Relaxed structures: RbKS

In RbKS, one S atom in 8 was replaced by As or Se. All runs used one cell of 24 atoms, in which the atoms and the lattice relaxed.

RbKS (Pnma), relaxed in r2SCAN+rVV10:
{"group": "Pnma", "cell": {"a": 8.133, "b": 4.974, "c": 9.386}, "sites": [["K", "4c", 0.1499, 0.25, 0.576], ["Rb", "4c", 0.0212, 0.25, 0.1817], ["S", "4c", 0.2369, 0.75, 0.3922]]}

RbKS (Pnma), relaxed in HISS:
{"group": "Pnma", "cell": {"a": 8.25, "b": 4.968, "c": 9.473}, "sites": [["K", "4c", 0.1464, 0.25, 0.5744], ["Rb", "4c", 0.023, 0.25, 0.1761], ["S", "4c", 0.2368, 0.75, 0.3892]]}

As substituting for S in RbKS (Pnma), 1 in 8, spin-polarized, relaxed in HSE06:
24
Lattice="-8.3211 5.0733 -0.0543 8.3211 5.0733 0.0543 -0.0622 -5.0733 -9.594" pbc="T T T"
K -3.104 1.268 -9.013
K 5.33 1.268 -8.855
S -6.253 1.268 -8.64
S 2.137 1.268 -8.502
Rb -0.268 -1.343 -7.932
Rb -0.268 3.879 -7.932
Rb 3.923 3.71 -6.491
Rb -4.398 3.9 -6.545
As -1.996 1.268 -5.884
S 6.319 1.268 -5.828
K 1.239 6.342 -5.522
K 1.269 1.268 -5.444
K -1.191 -1.389 -4.028
K -1.191 3.926 -4.028
S -6.334 3.785 -3.774
S 1.987 3.825 -3.72
Rb 4.317 1.268 -3.092
Rb -3.992 1.268 -3.049
Rb 0.136 1.268 -1.752
Rb 0.186 6.342 -1.588
S -2.216 3.8 -1.062
S 6.105 3.81 -1.007
K -5.403 3.807 -0.746
K 2.918 3.803 -0.691

As substituting for S in RbKS (Pnma), 1 in 8, spin-polarized, relaxed in PBEsol:
24
Lattice="-8.1729 5.0018 -0.055 8.1729 5.0018 0.055 -0.0625 -5.0018 -9.4924" pbc="T T T"
K -3.033 1.25 -8.922
K 5.236 1.25 -8.761
S -6.136 1.25 -8.535
S 2.085 1.25 -8.405
Rb -0.268 -1.318 -7.842
Rb -0.268 3.819 -7.842
Rb -4.326 3.84 -6.484
Rb 3.847 3.663 -6.429
As -1.963 1.25 -5.831
S 6.198 1.25 -5.776
K 1.221 6.252 -5.459
K 1.245 1.25 -5.382
K -1.182 -1.368 -3.99
K -1.182 3.868 -3.99
S -6.217 3.732 -3.726
S 1.955 3.771 -3.671
Rb 4.244 1.25 -3.053
Rb -3.909 1.25 -3.013
Rb 0.138 1.25 -1.735
Rb 0.188 6.252 -1.584
S -2.171 3.743 -1.057
S 6.002 3.76 -1.002
K -5.314 3.752 -0.736
K 2.859 3.75 -0.681

As substituting for S in RbKS (Pnma), 1 in 8, spin-polarized, relaxed in r2SCAN:
24
Lattice="-8.2616 5.0734 -0.0605 8.2616 5.0734 0.0605 -0.0692 -5.0734 -9.5429" pbc="T T T"
K -3.069 1.268 -8.955
K 5.299 1.268 -8.794
S -6.203 1.268 -8.608
S 2.112 1.268 -8.472
Rb -0.261 -1.339 -7.864
Rb -0.261 3.875 -7.864
Rb -4.369 3.893 -6.551
Rb 3.893 3.717 -6.49
As -1.982 1.268 -5.828
S 6.27 1.268 -5.784
K 1.237 6.342 -5.5
K 1.272 1.268 -5.423
K -1.202 -1.393 -3.998
K -1.202 3.93 -3.998
S -6.295 3.783 -3.77
S 1.967 3.827 -3.709
Rb -3.974 1.268 -3.006
Rb 4.276 1.268 -3.04
Rb 0.125 1.268 -1.773
Rb 0.18 6.342 -1.616
S -2.204 3.8 -1.041
S 6.057 3.81 -0.981
K -5.38 3.806 -0.756
K 2.881 3.804 -0.696

As substituting for S in RbKS (Pnma), 1 in 8, spin-polarized, relaxed in r2SCAN+rVV10:
24
Lattice="-8.1454 5.0451 -0.0602 8.1454 5.0451 0.0602 -0.0685 -5.0451 -9.4713" pbc="T T T"
K -3.007 1.261 -8.882
K 5.241 1.261 -8.722
S -6.118 1.261 -8.548
S 2.072 1.261 -8.418
Rb -0.25 -1.326 -7.785
Rb -0.25 3.849 -7.785
Rb 3.837 3.701 -6.469
Rb -4.308 3.867 -6.529
As -1.957 1.261 -5.77
S 6.172 1.261 -5.735
K 1.231 6.306 -5.462
K 1.274 1.261 -5.386
K -1.201 3.91 -3.965
K 6.944 3.658 -3.904
S -6.2 3.76 -3.749
S 1.945 3.807 -3.689
Rb -3.921 1.261 -2.957
Rb 4.212 1.261 -2.992
Rb 0.12 1.261 -1.782
Rb 0.175 6.306 -1.632
S -2.167 3.779 -1.024
S 5.978 3.789 -0.964
K -5.321 3.784 -0.754
K 2.824 3.783 -0.694

As substituting for S in RbKS (Pnma), 1 in 8, spin-polarized, relaxed in HISS:
24
Lattice="-8.27 5.0426 -0.0525 8.27 5.0426 0.0525 -0.0599 -5.0426 -9.5614" pbc="T T T"
K -3.08 1.261 -8.984
K 5.305 1.261 -8.826
S -6.215 1.261 -8.604
S 2.125 1.261 -8.47
Rb -0.263 -1.334 -7.907
Rb -0.263 3.855 -7.907
Rb 3.895 3.685 -6.474
Rb -4.375 3.879 -6.526
As -1.986 1.261 -5.863
S 6.277 1.261 -5.815
K 1.235 6.303 -5.503
K 1.263 1.261 -5.427
K -1.186 -1.385 -4.013
K -1.186 3.907 -4.013
S -6.293 3.763 -3.755
S 1.977 3.801 -3.702
Rb 4.291 1.261 -3.08
Rb -3.967 1.261 -3.031
Rb 0.137 1.261 -1.751
Rb 0.187 6.303 -1.586
S -2.199 3.778 -1.062
S 6.071 3.786 -1.009
K -5.372 3.783 -0.742
K 2.898 3.781 -0.689

Se substituting for S in RbKS (Pnma), 1 in 8, relaxed in HSE06:
24
Lattice="-8.3381 5.0231 -0.0121 8.3381 5.0231 0.0121 -0.0139 -5.0231 -9.5499" pbc="T T T"
K -3.014 1.256 -8.907
K 5.388 1.256 -8.833
S -6.179 1.256 -8.528
S 2.208 1.256 -8.498
Rb -0.204 -1.271 -7.888
Rb -0.204 3.783 -7.888
Rb 3.954 3.734 -6.455
Rb -4.384 3.801 -6.467
Se -1.985 1.256 -5.841
S 6.36 1.256 -5.822
K 1.265 1.256 -5.478
K 1.232 6.279 -5.492
K -1.201 -1.312 -4.031
K -1.201 3.823 -4.031
S -6.367 3.764 -3.722
S 1.971 3.771 -3.71
Rb 4.35 1.256 -3.099
Rb -4.011 1.256 -3.048
Rb 0.174 1.256 -1.703
Rb 0.197 6.279 -1.637
S -2.205 3.77 -1.055
S 6.133 3.765 -1.042
K -5.391 3.771 -0.718
K 2.947 3.763 -0.706

Se substituting for S in RbKS (Pnma), 1 in 8, relaxed in PBEsol:
24
Lattice="-8.2018 4.954 -0.0097 8.2018 4.954 0.0097 -0.0111 -4.954 -9.4415" pbc="T T T"
K -2.954 1.239 -8.805
K 5.31 1.239 -8.734
S -6.079 1.239 -8.422
S 2.168 1.239 -8.396
Rb -0.197 -1.253 -7.794
Rb -0.197 3.73 -7.794
Rb -4.319 3.748 -6.399
Rb 3.883 3.683 -6.389
Se -1.957 1.239 -5.778
S 6.252 1.239 -5.763
K 1.251 1.239 -5.412
K 1.218 6.193 -5.427
K -1.188 -1.294 -3.988
K -1.188 3.771 -3.988
S -6.258 3.712 -3.673
S 1.944 3.719 -3.663
Rb 4.28 1.239 -3.063
Rb -3.94 1.239 -3.006
Rb 0.173 1.239 -1.689
Rb 0.201 6.193 -1.624
S -2.162 3.717 -1.047
S 6.039 3.714 -1.037
K -5.307 3.72 -0.708
K 2.894 3.711 -0.698

Se substituting for S in RbKS (Pnma), 1 in 8, relaxed in r2SCAN:
24
Lattice="-8.2817 5.0257 -0.0129 8.2817 5.0257 0.0129 -0.0148 -5.0257 -9.4983" pbc="T T T"
K -2.979 1.256 -8.845
K 5.369 1.256 -8.774
S -6.134 1.256 -8.497
S 2.195 1.256 -8.469
Rb -0.191 -1.273 -7.816
Rb -0.191 3.786 -7.816
Rb 3.934 3.737 -6.453
Rb -4.348 3.802 -6.466
Se -1.97 1.256 -5.788
S 6.319 1.256 -5.777
K 1.274 1.256 -5.46
K 1.238 6.282 -5.471
K -1.21 -1.314 -4
K -1.21 3.826 -4
S -6.328 3.766 -3.717
S 1.954 3.773 -3.705
Rb 4.309 1.256 -3.051
Rb -3.997 1.256 -2.995
Rb 0.162 1.256 -1.729
Rb 0.188 6.282 -1.66
S -2.193 3.772 -1.033
S 6.089 3.767 -1.02
K -5.369 3.774 -0.725
K 2.912 3.764 -0.712

Se substituting for S in RbKS (Pnma), 1 in 8, relaxed in r2SCAN+rVV10:
24
Lattice="-8.1701 4.9981 -0.0133 8.1701 4.9981 0.0133 -0.0151 -4.9981 -9.4262" pbc="T T T"
K -2.924 1.25 -8.771
K 5.313 1.25 -8.705
S -6.057 1.25 -8.44
S 2.158 1.25 -8.414
Rb -0.183 -1.265 -7.735
Rb -0.183 3.764 -7.735
Rb 3.882 3.715 -6.428
Rb -4.288 3.782 -6.442
Se -1.951 1.25 -5.732
S 6.227 1.25 -5.726
K 1.274 1.25 -5.423
K 1.237 6.248 -5.433
K -1.21 -1.307 -3.966
K -1.21 3.806 -3.966
S -6.237 3.745 -3.698
S 1.933 3.752 -3.685
Rb 4.246 1.25 -3.005
Rb -3.951 1.25 -2.948
Rb 0.157 1.25 -1.739
Rb 0.181 6.248 -1.67
S 6.013 3.745 -1.002
S -2.157 3.752 -1.016
K 2.859 3.743 -0.711
K -5.311 3.754 -0.724

Se substituting for S in RbKS (Pnma), 1 in 8, relaxed in HISS:
24
Lattice="-8.2877 4.9929 -0.012 8.2877 4.9929 0.012 -0.0137 -4.9929 -9.5175" pbc="T T T"
K -2.993 1.248 -8.878
K 5.359 1.248 -8.803
S -6.144 1.248 -8.495
S 2.192 1.248 -8.464
Rb -0.202 -1.265 -7.859
Rb -0.202 3.761 -7.859
Rb 3.927 3.71 -6.437
Rb -4.361 3.78 -6.449
Se -1.976 1.248 -5.825
S 6.319 1.248 -5.807
K 1.261 1.248 -5.458
K 1.229 6.241 -5.472
K -1.197 -1.305 -4.018
K -1.197 3.802 -4.018
S -6.326 3.741 -3.704
S 1.962 3.748 -3.692
Rb 4.324 1.248 -3.085
Rb -3.986 1.248 -3.032
Rb 0.173 1.248 -1.702
Rb 0.198 6.241 -1.634
S -2.189 3.747 -1.056
S 6.099 3.742 -1.044
K -5.361 3.749 -0.715
K 2.926 3.741 -0.703
